Relaxed structures: BaSr3O4

In BaSr3O4, every Ba atom was replaced by Mg or Cd. Each began in the structure of BaSr3O4, and the atoms and the lattice relaxed within its symmetry.

BaSr3O4 (Pm-3m), relaxed in LDA (ABINIT):
{"group": "Pm-3m", "cell": {"a": 5.177}, "sites": [["Ba", "1a", 0, 0, 0], ["O", "1b", 0.5, 0.5, 0.5], ["O", "3d", 0, 0, 0.5], ["Sr", "3c", 0, 0.5, 0.5]]}

BaSr3O4 (Pm-3m), relaxed in r2SCAN+SOC (VASP):
{"group": "Pm-3m", "cell": {"a": 5.276}, "sites": [["Ba", "1a", 0, 0, 0], ["O", "1b", 0.5, 0.5, 0.5], ["O", "3d", 0, 0, 0.5], ["Sr", "3c", 0, 0.5, 0.5]]}

BaSr3O4 (Pm-3m), relaxed in optB88-vdW (CP2K):
{"group": "Pm-3m", "cell": {"a": 5.296}, "sites": [["Ba", "1a", 0, 0, 0], ["O", "1b", 0.5, 0.5, 0.5], ["O", "3d", 0, 0, 0.5], ["Sr", "3c", 0, 0.5, 0.5]]}

Sr3MgO4 (Pm-3m), unstable to distortion according to a learned potential, relaxed in HSE06 (our DFT code):
{"group": "Pm-3m", "cell": {"a": 4.996}, "sites": [["Mg", "1a", 0, 0, 0], ["O", "1b", 0.5, 0.5, 0.5], ["O", "3d", 0, 0, 0.5], ["Sr", "3c", 0, 0.5, 0.5]]}

Sr3MgO4 (Pm-3m), unstable to distortion according to a learned potential, relaxed in r2SCAN (our DFT code):
{"group": "Pm-3m", "cell": {"a": 5.006}, "sites": [["Mg", "1a", 0, 0, 0], ["O", "1b", 0.5, 0.5, 0.5], ["O", "3d", 0, 0, 0.5], ["Sr", "3c", 0, 0.5, 0.5]]}

Sr3MgO4 (Pm-3m), unstable to distortion according to a learned potential, relaxed in LDA (ABINIT):
{"group": "Pm-3m", "cell": {"a": 4.919}, "sites": [["Mg", "1a", 0, 0, 0], ["O", "1b", 0.5, 0.5, 0.5], ["O", "3d", 0, 0, 0.5], ["Sr", "3c", 0, 0.5, 0.5]]}

Sr3MgO4 (Pm-3m), unstable to distortion according to a learned potential, relaxed in r2SCAN+SOC (VASP):
{"group": "Pm-3m", "cell": {"a": 5.012}, "sites": [["Mg", "1a", 0, 0, 0], ["O", "1b", 0.5, 0.5, 0.5], ["O", "3d", 0, 0, 0.5], ["Sr", "3c", 0, 0.5, 0.5]]}

Sr3MgO4 (Pm-3m), unstable to distortion according to a learned potential, relaxed in optB88-vdW (CP2K):
{"group": "Pm-3m", "cell": {"a": 5.03}, "sites": [["Mg", "1a", 0, 0, 0], ["O", "1b", 0.5, 0.5, 0.5], ["O", "3d", 0, 0, 0.5], ["Sr", "3c", 0, 0.5, 0.5]]}

Sr3CdO4 (Pm-3m), unstable to distortion according to a learned potential, relaxed in HSE06 (our DFT code):
{"group": "Pm-3m", "cell": {"a": 5.047}, "sites": [["Cd", "1a", 0, 0, 0], ["O", "1b", 0.5, 0.5, 0.5], ["O", "3d", 0, 0, 0.5], ["Sr", "3c", 0, 0.5, 0.5]]}

Sr3CdO4 (Pm-3m), unstable to distortion according to a learned potential, relaxed in PBEsol (our DFT code):
{"group": "Pm-3m", "cell": {"a": 5.021}, "sites": [["Cd", "1a", 0, 0, 0], ["O", "1b", 0.5, 0.5, 0.5], ["O", "3d", 0, 0, 0.5], ["Sr", "3c", 0, 0.5, 0.5]]}

Sr3CdO4 (Pm-3m), unstable to distortion according to a learned potential, relaxed in r2SCAN (our DFT code):
{"group": "Pm-3m", "cell": {"a": 5.054}, "sites": [["Cd", "1a", 0, 0, 0], ["O", "1b", 0.5, 0.5, 0.5], ["O", "3d", 0, 0, 0.5], ["Sr", "3c", 0, 0.5, 0.5]]}

Sr3CdO4 (Pm-3m), unstable to distortion according to a learned potential, relaxed in LDA (ABINIT):
{"group": "Pm-3m", "cell": {"a": 4.96}, "sites": [["Cd", "1a", 0, 0, 0], ["O", "1b", 0.5, 0.5, 0.5], ["O", "3d", 0, 0, 0.5], ["Sr", "3c", 0, 0.5, 0.5]]}

Sr3CdO4 (Pm-3m), unstable to distortion according to a learned potential, relaxed in r2SCAN+SOC (VASP):
{"group": "Pm-3m", "cell": {"a": 5.063}, "sites": [["Cd", "1a", 0, 0, 0], ["O", "1b", 0.5, 0.5, 0.5], ["O", "3d", 0, 0, 0.5], ["Sr", "3c", 0, 0.5, 0.5]]}

Sr3CdO4 (Pm-3m), unstable to distortion according to a learned potential, relaxed in optB88-vdW (CP2K):
{"group": "Pm-3m", "cell": {"a": 5.086}, "sites": [["Cd", "1a", 0, 0, 0], ["O", "1b", 0.5, 0.5, 0.5], ["O", "3d", 0, 0, 0.5], ["Sr", "3c", 0, 0.5, 0.5]]}
